Relaxed structures from a DFT study of W on Si's site in Si2ON2 (Cmc21)

They can include metastable forms and reference structures, such as a clean host or a free molecule. Learned potentials proposed many of the starting structures, and made any amorphous part.

A periodic cell (N32O16Si31W, charge +2), relaxed in r2SCAN:
80
Lattice="8.8846 -5.5009 0 -8.8846 -5.5009 0 0 -5.5009 -9.712" pbc="T T T"
Si -1.565 -10.189 -9.704
Si 7.098 -10.161 -9.708
O 4.488 -12.555 -9.515
O -4.486 -12.507 -9.494
O -0.183 -15.222 -9.441
O 0.003 -9.846 -9.445
N 1.939 -11.699 -8.962
N 6.935 -11.68 -8.953
N 2.518 -8.969 -8.969
N -2.654 -14.42 -8.946
N 2.621 -14.372 -8.901
N -6.946 -11.729 -8.945
N -1.948 -11.694 -8.948
N -2.493 -8.945 -8.949
Si -1.561 -11.844 -7.275
Si 1.565 -11.846 -7.282
Si -2.813 -9.089 -7.267
Si 2.863 -9.105 -7.28
Si -1.593 -6.313 -7.276
Si -5.929 -9.074 -7.187
Si 5.97 -9.066 -7.248
Si 1.565 -6.348 -7.214
O 0.008 -12.225 -7.055
O -0.006 -6.644 -7.076
O -4.385 -9.454 -6.997
O 4.414 -9.431 -6.969
N -2.52 -13.056 -6.52
N 2.54 -13.057 -6.531
N -6.934 -10.313 -6.547
N -1.876 -10.319 -6.523
N 1.899 -10.321 -6.547
N 6.938 -10.303 -6.536
N -2.494 -7.565 -6.527
N 2.518 -7.575 -6.542
Si 1.562 -10.172 -4.873
Si -5.987 -7.425 -4.859
Si -2.861 -7.417 -4.853
Si 2.9 -7.411 -4.871
Si -1.575 -4.669 -4.859
Si 1.559 -4.674 -4.856
Si -1.551 -10.165 -4.842
Si 6.029 -7.413 -4.843
O -4.433 -7.087 -4.585
O 4.455 -7.08 -4.575
O 0 -4.34 -4.622
O 0.016 -9.825 -4.548
N -1.916 -11.681 -4.094
N 1.92 -11.707 -4.144
N -6.382 -8.942 -4.122
N -2.502 -8.932 -4.106
N 2.537 -8.942 -4.146
N 6.397 -8.928 -4.1
N -1.936 -6.179 -4.104
N 1.936 -6.197 -4.12
Si 2.973 -9.038 -2.513
Si -7.335 -6.418 -2.508
Si 1.539 -6.358 -2.451
Si 2.856 -3.626 -2.454
Si -2.903 -9.061 -2.446
Si -1.578 -6.344 -2.43
Si 7.292 -6.31 -2.421
Si -2.811 -3.588 -2.429
O -4.465 -9.408 -2.175
O 4.489 -9.405 -2.16
O -0.013 -6.719 -2.183
O -0.002 -12.047 -2.107
N 2.029 -10.354 -1.794
N -2.012 -10.315 -1.668
N -6.428 -7.611 -1.692
N -2.53 -7.563 -1.67
N 2.469 -7.617 -1.666
N 6.432 -7.586 -1.668
N 1.932 -4.859 -1.684
N -1.912 -4.832 -1.667
Si -2.908 -7.39 -0.002
Si 2.93 -7.334 -0.03
Si 1.555 -4.692 -0.012
W -7.336 -4.614 -0.037
Si 2.898 -2.006 -0.044
Si -2.829 -1.946 -0.004

A periodic cell (N32O16Si31W, atomic moments summing to 1.8 μB), relaxed in r2SCAN:
80
Lattice="8.8846 -5.5009 0 -8.8846 -5.5009 0 0 -5.5009 -9.712" pbc="T T T"
W 1.401 -15.527 -9.708
Si -1.563 -10.192 -9.705
Si 7.084 -10.109 -9.692
O -4.517 -12.473 -9.537
O 4.526 -12.466 -9.55
O -0.353 -14.93 -9.388
O 0.013 -9.885 -9.443
N -1.971 -11.7 -8.955
N 1.968 -11.709 -8.96
N 6.979 -11.661 -8.953
N 2.547 -8.986 -8.967
N -2.484 -8.931 -8.95
N 6.082 -8.937 -8.954
N 1.856 -6.314 -8.954
N -6.139 -8.859 -8.898
Si -1.558 -11.851 -7.29
Si 1.581 -11.871 -7.289
Si -2.808 -9.079 -7.264
Si 2.841 -9.105 -7.274
Si 1.572 -6.352 -7.28
Si -1.565 -6.296 -7.273
Si -5.908 -9.089 -7.232
Si 5.925 -9.066 -7.249
O 0.008 -12.234 -7.077
O -0.005 -6.602 -6.967
O -4.356 -9.437 -6.92
O 4.387 -9.428 -6.893
N -6.889 -10.337 -6.551
N -2.519 -13.058 -6.527
N 2.538 -13.082 -6.524
N -1.86 -10.319 -6.535
N 1.896 -10.344 -6.545
N 6.91 -10.293 -6.537
N -2.477 -7.554 -6.53
N 2.484 -7.593 -6.528
Si -1.537 -10.168 -4.851
Si 1.584 -10.198 -4.859
Si -6 -7.453 -4.858
Si -2.859 -7.417 -4.858
Si 2.888 -7.442 -4.87
Si -1.567 -4.667 -4.868
Si 1.586 -4.705 -4.879
Si 6.028 -7.41 -4.847
O 0.015 -4.37 -4.656
O 0.026 -9.841 -4.56
O -4.432 -7.116 -4.592
O 4.454 -7.09 -4.603
N 1.922 -11.737 -4.15
N -1.929 -11.672 -4.097
N -6.382 -8.97 -4.121
N 2.551 -8.962 -4.138
N -2.478 -8.928 -4.11
N 6.427 -8.917 -4.1
N -1.945 -6.171 -4.1
N 1.947 -6.214 -4.108
Si 2.935 -9.101 -2.47
Si -7.291 -6.378 -2.475
Si -2.898 -9.071 -2.45
Si 1.568 -6.378 -2.436
Si -1.573 -6.347 -2.426
Si 7.32 -6.307 -2.42
Si -2.808 -3.575 -2.428
Si 2.849 -3.627 -2.448
O 0.012 -12.077 -2.164
O -4.461 -9.422 -2.217
O 4.506 -9.368 -2.188
O -0.005 -6.712 -2.197
N 2.064 -10.395 -1.814
N -2.02 -10.323 -1.665
N -6.434 -7.64 -1.695
N -2.529 -7.57 -1.672
N 2.5 -7.617 -1.667
N 6.465 -7.584 -1.665
N 1.939 -4.87 -1.679
N -1.911 -4.831 -1.669
Si -2.964 -7.392 -0.007
Si 2.97 -7.376 -0.015
Si 1.586 -4.706 -0.002
Si 2.83 -1.96 -0.027
Si -2.809 -1.915 -0.006

A periodic cell (N32O16Si31W, charge -2), relaxed in r2SCAN:
80
Lattice="8.8846 -5.5009 0 -8.8846 -5.5009 0 0 -5.5009 -9.712" pbc="T T T"
Si 2.976 -12.883 -9.7
Si 1.545 -10.167 -9.697
Si 2.823 -7.361 -9.696
W 1.027 -15.319 -9.58
O 4.527 -12.379 -9.589
O -4.443 -12.693 -9.499
O -0.056 -9.909 -9.474
O 0.246 -13.782 -9.323
N -1.976 -11.766 -8.958
N 6.394 -9.072 -9.004
N -2.59 -9.018 -8.964
N 2.432 -8.898 -8.955
N -1.866 -6.328 -8.963
N -6.977 -11.664 -8.926
N 2.013 -11.641 -8.942
N -5.983 -8.863 -8.933
Si -1.545 -11.911 -7.305
Si 1.608 -11.828 -7.287
Si 6.026 -9.173 -7.348
Si -5.911 -9.053 -7.289
Si -2.868 -9.15 -7.266
Si 2.859 -9.061 -7.297
Si -1.533 -6.406 -7.302
Si 1.578 -6.313 -7.29
O 4.433 -9.416 -7.084
O 0.034 -12.141 -7.01
O 0.027 -6.694 -6.929
O -4.398 -9.459 -6.816
N -2.458 -13.172 -6.557
N -1.929 -10.4 -6.55
N -6.951 -10.269 -6.558
N 2.532 -13.054 -6.512
N 6.902 -10.416 -6.538
N 1.949 -10.304 -6.521
N -2.46 -7.646 -6.527
N 2.521 -7.552 -6.523
Si -1.581 -10.255 -4.872
Si -2.867 -7.508 -4.863
Si 6.018 -7.517 -4.896
Si 2.872 -7.419 -4.857
Si -1.598 -4.759 -4.875
Si 1.562 -4.654 -4.877
Si 1.571 -10.164 -4.849
Si -6.02 -7.412 -4.844
O -0.018 -9.887 -4.625
O -4.431 -7.144 -4.601
O 4.46 -7.144 -4.637
O -0.029 -4.395 -4.638
N -1.946 -11.78 -4.151
N 1.957 -11.668 -4.101
N -2.522 -9.025 -4.112
N 6.343 -9.032 -4.119
N -6.446 -8.904 -4.088
N 2.465 -8.902 -4.097
N -1.941 -6.267 -4.106
N 1.983 -6.147 -4.105
Si 7.261 -6.426 -2.465
Si -2.897 -9.181 -2.428
Si 2.794 -9.078 -2.398
Si -1.57 -6.415 -2.431
Si -7.391 -6.286 -2.428
Si 1.6 -6.31 -2.426
Si -2.931 -3.679 -2.44
Si 2.817 -3.526 -2.412
O 8.836 -6.775 -2.28
O 4.373 -9.488 -2.209
O -4.498 -9.369 -2.208
O 0.022 -6.652 -2.235
N 1.713 -10.239 -1.77
N -2.07 -10.472 -1.705
N -2.463 -7.674 -1.685
N 6.382 -7.694 -1.697
N -6.425 -7.511 -1.667
N 2.555 -7.521 -1.679
N -2.004 -4.919 -1.676
N 1.905 -4.785 -1.667
Si -2.86 -7.553 -0.007
Si -1.635 -4.754 -0.001
Si 7.518 -4.805 -0.044
Si -2.861 -1.966 -0.02

A periodic cell (N32O16Si31W, charge -2, atomic moments summing to 1.6 μB), relaxed in r2SCAN:
80
Lattice="8.8846 -5.5009 0 -8.8846 -5.5009 0 0 -5.5009 -9.712" pbc="T T T"
W 0.972 -15.229 -9.662
Si -2.892 -13.024 -9.705
Si 2.959 -12.9 -9.709
Si -1.62 -10.251 -9.702
Si 7.424 -10.282 -9.703
Si 1.557 -10.186 -9.702
Si 2.801 -7.374 -9.703
O 0.117 -13.707 -9.554
O 4.514 -12.44 -9.583
O -4.468 -12.664 -9.48
O -0.04 -9.926 -9.462
N -7.038 -11.693 -8.982
N -2.559 -9.006 -8.953
N 6.336 -9.048 -8.978
N 2.456 -8.929 -8.966
N -2.002 -11.746 -8.943
N 2.011 -11.662 -8.945
N -6.091 -8.875 -8.933
N -1.918 -6.3 -8.928
Si -1.556 -11.9 -7.297
Si 1.601 -11.843 -7.291
Si 5.997 -9.154 -7.313
Si -5.949 -9.078 -7.289
Si -2.863 -9.14 -7.261
Si 2.843 -9.067 -7.299
Si -1.548 -6.39 -7.274
Si 1.57 -6.296 -7.336
O 0.023 -12.155 -7.036
O 4.414 -9.414 -7.038
O -4.404 -9.434 -6.872
O 0.016 -6.65 -6.937
N -2.464 -13.154 -6.54
N 2.512 -13.075 -6.513
N -1.93 -10.39 -6.533
N 6.891 -10.395 -6.522
N -6.894 -10.317 -6.524
N 1.937 -10.32 -6.53
N -2.455 -7.642 -6.509
N 2.496 -7.557 -6.544
Si -1.568 -10.238 -4.858
Si 1.583 -10.183 -4.853
Si 6.027 -7.494 -4.877
Si 2.875 -7.431 -4.88
Si -1.583 -4.744 -4.865
Si 1.585 -4.69 -4.873
Si -2.867 -7.497 -4.849
Si -6.024 -7.439 -4.85
O -0.003 -9.884 -4.614
O -4.436 -7.156 -4.606
O 4.462 -7.139 -4.643
O -0.008 -4.411 -4.643
N -1.939 -11.756 -4.123
N 1.953 -11.695 -4.115
N -2.503 -9.008 -4.094
N 6.386 -9.001 -4.104
N -6.425 -8.936 -4.089
N 2.499 -8.926 -4.119
N -1.957 -6.246 -4.095
N 1.983 -6.181 -4.1
Si -2.889 -9.165 -2.415
Si 2.84 -9.097 -2.424
Si -1.577 -6.405 -2.423
Si 7.304 -6.401 -2.442
Si -7.326 -6.308 -2.427
Si 1.592 -6.34 -2.43
Si -2.882 -3.65 -2.431
Si 2.834 -3.569 -2.417
O -0.008 -12.234 -2.254
O 0.011 -6.664 -2.256
O -4.48 -9.423 -2.204
O 4.426 -9.439 -2.214
N 1.858 -10.295 -1.769
N -2.03 -10.438 -1.678
N 6.427 -7.668 -1.675
N -6.401 -7.561 -1.679
N -2.496 -7.649 -1.673
N 2.544 -7.553 -1.682
N -1.979 -4.903 -1.666
N 1.91 -4.818 -1.67
Si -2.853 -1.969 -0.007

A periodic cell (N32O16Si31W, charge -4), relaxed in r2SCAN:
80
Lattice="8.8846 -5.5009 0 -8.8846 -5.5009 0 0 -5.5009 -9.712" pbc="T T T"
Si 2.914 -12.903 -9.672
Si -1.534 -10.206 -9.704
Si 1.628 -10.151 -9.658
Si 7.296 -10.186 -9.664
Si 2.85 -7.38 -9.681
O -4.425 -12.551 -9.5
O 4.505 -12.531 -9.385
O 0.024 -9.856 -9.418
O -0.168 -15.135 -9.261
N 2.52 -14.376 -9.002
N -6.94 -11.691 -8.973
N -1.915 -11.737 -8.982
N -2.497 -8.971 -8.972
N 6.203 -9.007 -8.971
N 6.979 -11.732 -8.939
N 1.989 -11.641 -8.893
N 2.554 -8.938 -8.89
Si -6.085 -9.048 -7.378
Si 1.614 -6.289 -7.358
Si -1.565 -11.85 -7.302
Si -2.925 -9.093 -7.304
Si 5.976 -9.108 -7.277
Si -1.528 -6.353 -7.279
Si 1.612 -11.753 -7.197
Si 2.828 -9.087 -7.177
O 0.005 -12.074 -7.038
O -4.488 -9.337 -7.038
O 0.031 -6.628 -6.983
O 4.431 -9.373 -6.918
N -2.086 -10.385 -6.557
N -2.437 -13.118 -6.537
N 2.454 -13.076 -6.491
N 6.912 -10.355 -6.52
N -6.919 -10.305 -6.532
N -2.46 -7.607 -6.524
N 2.502 -7.534 -6.494
N 1.985 -10.316 -6.37
O -0.061 -9.721 -5.012
Si -1.587 -10.171 -4.917
Si -2.87 -7.445 -4.854
Si 6.076 -7.42 -4.863
Si -1.537 -4.698 -4.865
Si 1.634 -4.687 -4.87
Si -6.054 -7.404 -4.824
Si 2.923 -7.439 -4.832
O 4.515 -7.055 -4.655
O -4.438 -7.113 -4.633
O 0.037 -4.409 -4.633
Si 1.459 -10.109 -4.466
N -1.899 -11.666 -4.111
N -6.354 -8.952 -4.086
N -2.497 -8.954 -4.096
N 6.482 -8.923 -4.102
N -1.926 -6.208 -4.091
N 2.017 -6.167 -4.083
N 1.921 -11.732 -4.019
N 2.65 -8.904 -4.041
N 0.767 -9.867 -2.622
Si -2.831 -9.154 -2.419
Si -1.497 -6.379 -2.422
Si 7.422 -6.398 -2.433
Si 1.682 -6.326 -2.401
Si -2.768 -3.585 -2.423
Si 2.891 -3.603 -2.405
O -0.025 -1.625 -2.403
Si 2.952 -9.115 -2.275
Si -7.367 -6.379 -2.276
O -4.408 -9.473 -2.204
O 4.584 -9.405 -2.205
O 0.082 -6.676 -2.206
N -2.44 -7.626 -1.671
N 6.416 -7.581 -1.66
N 2.763 -7.389 -1.678
N -1.85 -4.853 -1.676
N -1.958 -10.414 -1.641
N -6.334 -7.663 -1.632
N 1.928 -4.8 -1.639
W 1.339 -10.065 -0.907
Si -2.892 -7.468 -0.006
Si -2.855 -1.933 0

A periodic cell (N32O16Si31W, charge -4, atomic moments summing to 1.6 μB), relaxed in r2SCAN:
80
Lattice="8.8846 -5.5009 0 -8.8846 -5.5009 0 0 -5.5009 -9.712" pbc="T T T"
Si -2.906 -12.903 -9.698
Si 2.903 -12.93 -9.676
Si 1.628 -10.182 -9.672
Si -1.531 -10.148 -9.705
Si 2.869 -7.432 -9.707
Si 7.246 -10.122 -9.642
O 4.492 -12.547 -9.472
O -4.447 -12.516 -9.44
O 0.04 -9.852 -9.421
O -0.171 -15.153 -9.273
N 2.528 -14.421 -9.008
N -6.975 -11.75 -9.008
N -1.934 -11.672 -8.972
N -2.468 -8.896 -8.981
N 1.968 -11.683 -8.914
N 6.923 -11.657 -8.907
N 2.572 -8.974 -8.909
N 6.226 -8.914 -8.922
Si -6.068 -9.081 -7.38
Si 1.598 -6.326 -7.359
Si -1.578 -11.806 -7.289
Si -2.903 -9.041 -7.322
Si -1.55 -6.302 -7.27
Si 1.599 -11.781 -7.214
Si 2.823 -9.132 -7.185
Si 5.974 -9.049 -7.237
O -4.466 -9.326 -7.066
O -0.01 -12.092 -7.048
O 0.012 -6.614 -7.005
O 4.431 -9.367 -6.907
N -2.063 -10.324 -6.562
N 2.444 -13.116 -6.518
N -2.472 -13.049 -6.507
N -6.891 -10.35 -6.548
N 6.924 -10.3 -6.503
N -2.461 -7.564 -6.516
N 2.48 -7.575 -6.499
N 1.994 -10.365 -6.407
O -0.034 -9.642 -5.049
Si -1.562 -10.116 -4.922
Si -6.019 -7.457 -4.864
Si 1.64 -4.721 -4.885
Si 2.889 -7.491 -4.823
Si -2.851 -7.419 -4.847
Si 6.094 -7.364 -4.812
Si -1.533 -4.654 -4.848
O -4.426 -7.131 -4.655
O 4.489 -7.123 -4.604
O 0.055 -4.415 -4.648
Si 1.357 -10.198 -4.36
N 1.973 -11.794 -4.05
N -1.819 -11.616 -4.124
N -6.329 -8.999 -4.114
N -2.462 -8.911 -4.079
N 6.52 -8.873 -4.088
N -1.949 -6.159 -4.084
N 1.99 -6.207 -4.087
N 2.522 -8.943 -3.994
N 0.402 -10.376 -2.651
Si -1.123 -11.651 -2.47
Si -2.831 -9.125 -2.404
Si 1.617 -6.354 -2.413
Si -1.554 -6.326 -2.411
Si 2.917 -3.657 -2.434
Si -2.704 -3.451 -2.401
O -4.396 -9.532 -2.252
Si 2.985 -9.127 -2.3
Si -7.339 -6.477 -2.341
O 0.068 -1.814 -2.304
O 4.617 -9.285 -2.201
O 0.021 -6.687 -2.209
N -6.245 -7.701 -1.664
N -2.515 -7.563 -1.664
N 2.611 -7.49 -1.66
N 6.529 -7.451 -1.685
N -1.856 -4.794 -1.671
N 1.937 -4.841 -1.654
N -1.998 -10.342 -1.577
W 1.398 -10.188 -0.776
Si -2.825 -1.86 -0.061

A periodic cell (N32O16Si31W, charge -3, atomic moments summing to 0.8 μB), relaxed in r2SCAN:
80
Lattice="8.8846 -5.5009 0 -8.8846 -5.5009 0 0 -5.5009 -9.712" pbc="T T T"
Si 2.98 -12.9 -9.708
Si 1.557 -10.184 -9.696
Si 2.812 -7.374 -9.704
O 4.527 -12.368 -9.622
W 0.955 -15.227 -9.489
O -4.454 -12.678 -9.509
O -0.048 -9.922 -9.474
O 0.187 -13.691 -9.138
N -1.994 -11.754 -8.961
N -6.996 -11.701 -8.965
N 6.337 -9.066 -9.007
N -2.584 -9.009 -8.972
N -5.95 -8.873 -8.95
N 2.456 -8.927 -8.964
N -1.879 -6.323 -8.968
N 2.02 -11.655 -8.941
Si -1.551 -11.898 -7.31
Si 1.599 -11.839 -7.29
Si 6.014 -9.163 -7.346
Si -5.938 -9.077 -7.308
Si -2.875 -9.131 -7.274
Si 2.85 -9.058 -7.295
Si -1.52 -6.383 -7.314
Si 1.557 -6.278 -7.338
O 4.426 -9.401 -7.055
O 0.021 -12.08 -6.978
O 0.022 -6.696 -6.904
O -4.4 -9.424 -6.826
N -2.455 -13.162 -6.56
N -1.948 -10.389 -6.554
N 2.494 -13.08 -6.515
N 6.886 -10.408 -6.536
N -6.866 -10.321 -6.509
N 1.962 -10.319 -6.523
N -2.454 -7.63 -6.535
N 2.493 -7.555 -6.537
Si -1.58 -10.246 -4.88
Si -2.871 -7.501 -4.875
Si 6.022 -7.508 -4.899
Si -6.036 -7.433 -4.853
Si 2.863 -7.435 -4.875
Si -1.586 -4.757 -4.883
Si 1.588 -4.688 -4.873
Si 1.579 -10.18 -4.85
O 4.458 -7.156 -4.654
O -0.011 -4.421 -4.654
O -0.014 -9.889 -4.639
O -4.441 -7.154 -4.624
N -1.947 -11.768 -4.152
N 1.952 -11.688 -4.106
N -2.516 -9.014 -4.116
N 6.376 -9.017 -4.123
N -6.444 -8.924 -4.085
N 2.473 -8.919 -4.101
N -1.953 -6.259 -4.106
N 1.983 -6.176 -4.09
Si 7.282 -6.408 -2.463
Si -2.896 -9.182 -2.431
Si 2.8 -9.107 -2.391
Si -1.576 -6.415 -2.433
Si -7.354 -6.279 -2.409
Si 1.598 -6.337 -2.421
Si -2.907 -3.665 -2.449
Si 2.816 -3.549 -2.415
O -0.03 -12.252 -2.284
O 4.402 -9.457 -2.234
O -4.496 -9.389 -2.221
O 0.013 -6.664 -2.235
N -2.079 -10.469 -1.706
N 1.802 -10.277 -1.74
N -2.479 -7.667 -1.688
N 6.412 -7.688 -1.701
N -6.423 -7.548 -1.675
N 2.551 -7.54 -1.68
N -1.992 -4.913 -1.681
N 1.905 -4.809 -1.668
Si -2.878 -7.546 -0.008
Si 7.507 -4.777 -0.02
Si -1.632 -4.75 -0.002
Si -2.859 -1.957 -0.031

A periodic cell (N32O16Si31W, charge -3, atomic moments summing to 2.5 μB), relaxed in r2SCAN:
80
Lattice="8.8846 -5.5009 0 -8.8846 -5.5009 0 0 -5.5009 -9.712" pbc="T T T"
Si -1.608 -10.203 -9.707
O 4.532 -12.353 -9.63
W 1.042 -15.256 -9.457
O -4.471 -12.627 -9.514
O -0.023 -9.905 -9.493
N -2.525 -14.499 -9.002
N -7.031 -11.721 -8.972
N -1.985 -11.713 -8.951
N 1.981 -11.718 -9.034
N 7.013 -11.724 -8.969
N 2.488 -8.959 -8.99
N -5.888 -8.927 -8.991
N -2.542 -8.942 -8.966
O 0.573 -13.734 -8.335
Si 1.32 -12.321 -7.527
Si -1.635 -11.848 -7.268
Si 2.81 -9.201 -7.304
Si -5.916 -9.114 -7.323
Si -2.873 -9.071 -7.274
Si 5.98 -9.127 -7.343
Si 1.599 -6.366 -7.325
Si -1.53 -6.333 -7.307
O 4.418 -9.466 -7.08
O 0.02 -6.638 -6.94
O -0.107 -11.985 -6.801
O -4.387 -9.402 -6.834
N -2.567 -13.11 -6.558
N 1.918 -10.455 -6.609
N 2.484 -7.646 -6.556
N 2.461 -13.163 -6.529
N -6.833 -10.388 -6.542
N -1.996 -10.329 -6.538
N 6.92 -10.339 -6.547
N -2.463 -7.569 -6.537
Si 1.56 -10.261 -4.966
Si -1.583 -10.208 -4.879
Si 2.831 -7.504 -4.888
Si 5.98 -7.472 -4.882
Si -6.051 -7.444 -4.892
Si -2.879 -7.45 -4.872
Si -1.564 -4.703 -4.886
Si 1.614 -4.712 -4.898
O 0.019 -4.398 -4.677
O -0.016 -9.9 -4.638
O 4.411 -7.175 -4.613
O -4.454 -7.13 -4.646
N -2 -11.716 -4.136
N 1.928 -11.726 -4.115
N -6.395 -8.96 -4.108
N -2.497 -8.955 -4.107
N 2.456 -8.996 -4.144
N 6.401 -8.969 -4.116
N -1.954 -6.205 -4.106
N 1.948 -6.223 -4.121
Si 7.288 -6.366 -2.465
Si -2.877 -9.129 -2.43
Si 2.795 -9.149 -2.444
Si -1.573 -6.366 -2.432
Si 1.6 -6.355 -2.438
Si -7.352 -6.29 -2.424
Si -2.903 -3.626 -2.446
Si 2.835 -3.563 -2.432
O -0.036 -12.24 -2.284
O 4.409 -9.46 -2.264
O -4.466 -9.382 -2.206
O 0.008 -6.664 -2.211
N -1.997 -10.39 -1.696
N 1.8 -10.29 -1.72
N -6.427 -7.564 -1.686
N -2.485 -7.613 -1.679
N 2.544 -7.588 -1.715
N 6.402 -7.634 -1.699
N -1.979 -4.865 -1.672
N 1.929 -4.829 -1.697
Si -2.898 -7.484 -0.002
Si 3.004 -7.426 -0.035
Si 1.579 -4.714 -0.002
Si 7.527 -4.678 -0.03
Si -2.836 -1.896 -0.026
Si 2.8 -1.896 0.001

A periodic cell (N32O16Si31W, charge -1, atomic moments summing to 0.8 μB), relaxed in r2SCAN:
80
Lattice="8.8846 -5.5009 0 -8.8846 -5.5009 0 0 -5.5009 -9.712" pbc="T T T"
Si -2.864 -13.004 -9.697
Si 2.9 -12.899 -9.693
Si -1.598 -10.233 -9.698
Si 1.567 -10.169 -9.709
Si 7.466 -10.229 -9.667
Si -2.848 -7.462 -9.69
Si 2.833 -7.378 -9.701
O -4.442 -12.669 -9.451
O 4.471 -12.601 -9.474
O -0.022 -9.897 -9.484
N -6.994 -11.671 -8.984
N 2.468 -8.924 -8.963
N -2.485 -14.515 -8.94
N 2.525 -14.363 -8.862
N -1.963 -11.736 -8.938
N 1.976 -11.662 -8.947
N 6.947 -11.749 -8.919
N -2.514 -8.989 -8.938
Si -1.558 -11.89 -7.279
Si 1.596 -11.839 -7.279
Si -2.854 -9.133 -7.259
Si 2.855 -9.068 -7.299
Si 6.009 -9.139 -7.284
Si -1.563 -6.381 -7.26
Si 1.569 -6.304 -7.337
Si -5.988 -9.092 -7.232
O 0.024 -12.195 -7.05
O -4.422 -9.445 -6.975
O 4.425 -9.417 -7.041
O 0.01 -6.656 -6.978
N 2.504 -7.553 -6.552
N -2.468 -13.136 -6.517
N 2.529 -13.067 -6.508
N -1.931 -10.381 -6.515
N 6.91 -10.38 -6.502
N -6.933 -10.322 -6.505
N 1.934 -10.318 -6.536
N -2.471 -7.634 -6.497
Si 1.581 -10.191 -4.861
Si 6.023 -7.474 -4.853
Si 2.877 -7.42 -4.889
Si -1.564 -10.228 -4.84
Si -2.858 -7.483 -4.83
Si -6.002 -7.446 -4.844
Si -1.583 -4.723 -4.84
Si 1.573 -4.693 -4.844
O 0.006 -9.888 -4.599
O -4.427 -7.15 -4.585
O 4.455 -7.12 -4.629
O -0.008 -4.387 -4.602
N -1.945 -11.737 -4.092
N 1.947 -11.714 -4.133
N -2.483 -8.992 -4.078
N 6.374 -8.983 -4.083
N -6.391 -8.949 -4.085
N 2.508 -8.93 -4.142
N -1.955 -6.228 -4.084
N 1.977 -6.191 -4.09
Si 2.849 -9.093 -2.47
Si -7.33 -6.385 -2.462
Si -2.841 -9.146 -2.395
Si -1.587 -6.375 -2.413
Si 7.312 -6.395 -2.417
Si 1.586 -6.333 -2.425
Si -2.895 -3.632 -2.412
Si 2.893 -3.59 -2.412
O -4.427 -9.458 -2.18
O 4.408 -9.453 -2.188
O 0.005 -6.599 -2.245
O -0.005 -1.289 -2.246
N 1.836 -10.327 -1.838
N -1.922 -10.397 -1.653
N -6.359 -7.571 -1.685
N -2.511 -7.615 -1.671
N 2.507 -7.589 -1.663
N 6.383 -7.632 -1.657
N -1.99 -4.877 -1.652
N 1.958 -4.829 -1.664
O -0.109 -8.451 -0.401
W 1.041 -9.758 -0.118

A periodic cell (N32O16Si31W, charge +1, atomic moments summing to 0.9 μB), relaxed in r2SCAN:
80
Lattice="8.8846 -5.5009 0 -8.8846 -5.5009 0 0 -5.5009 -9.712" pbc="T T T"
Si -1.559 -10.193 -9.706
W -7.394 -10.073 -9.685
O -0.246 -15.021 -9.552
O -4.471 -12.503 -9.522
O 4.52 -12.494 -9.521
O 0.015 -9.867 -9.447
N -1.944 -11.704 -8.954
N 1.964 -11.709 -8.954
N 6.99 -11.675 -8.965
N 2.541 -8.979 -8.963
N 6.184 -8.939 -8.952
N -6.939 -11.764 -8.942
N -6.18 -8.868 -8.887
N -2.484 -8.941 -8.949
Si -1.554 -11.852 -7.283
Si 1.578 -11.859 -7.279
Si -2.811 -9.089 -7.266
Si 2.86 -9.11 -7.272
Si 5.959 -9.075 -7.255
Si -1.573 -6.311 -7.279
Si -5.918 -9.076 -7.195
Si 1.574 -6.36 -7.246
O 0.013 -12.232 -7.061
O -4.37 -9.449 -6.95
O -0.001 -6.637 -7.022
O 4.411 -9.436 -6.937
N -6.921 -10.324 -6.55
N -2.515 -13.065 -6.528
N 2.541 -13.067 -6.514
N -1.866 -10.325 -6.533
N 1.903 -10.334 -6.538
N 6.935 -10.304 -6.54
N -2.489 -7.561 -6.534
N 2.506 -7.59 -6.529
Si 1.571 -10.188 -4.858
Si -2.861 -7.423 -4.858
Si 2.892 -7.433 -4.861
Si 6.023 -7.425 -4.85
Si -1.574 -4.675 -4.862
Si 1.568 -4.691 -4.862
Si -1.548 -10.177 -4.849
Si -5.996 -7.436 -4.845
O 0.016 -9.84 -4.556
O -4.432 -7.104 -4.581
O 4.453 -7.091 -4.591
O 0.002 -4.355 -4.632
N -1.925 -11.691 -4.105
N 1.918 -11.722 -4.131
N -6.387 -8.955 -4.115
N 2.532 -8.953 -4.129
N -2.495 -8.94 -4.116
N 6.394 -8.938 -4.1
N -1.937 -6.185 -4.104
N 1.944 -6.205 -4.11
Si -2.899 -9.075 -2.454
Si 2.922 -9.08 -2.471
Si -7.336 -6.399 -2.476
Si -1.567 -6.352 -2.431
Si 1.565 -6.365 -2.436
Si 7.289 -6.331 -2.43
Si -2.837 -3.603 -2.427
Si 2.85 -3.619 -2.444
O -4.465 -9.403 -2.193
O 4.469 -9.425 -2.167
O 0.001 -6.709 -2.19
O -0.016 -12.105 -2.137
N 1.967 -10.361 -1.781
N -2.033 -10.343 -1.679
N -6.428 -7.616 -1.683
N -2.508 -7.583 -1.674
N 2.496 -7.611 -1.658
N 6.422 -7.601 -1.673
N 1.941 -4.861 -1.675
N -1.919 -4.841 -1.668
Si -2.907 -7.404 -0.008
Si 2.965 -7.361 -0.013
Si 1.579 -4.702 0.001
Si 7.116 -4.639 -0.009
Si 2.892 -1.985 -0.028
Si -2.812 -1.931 -0.005
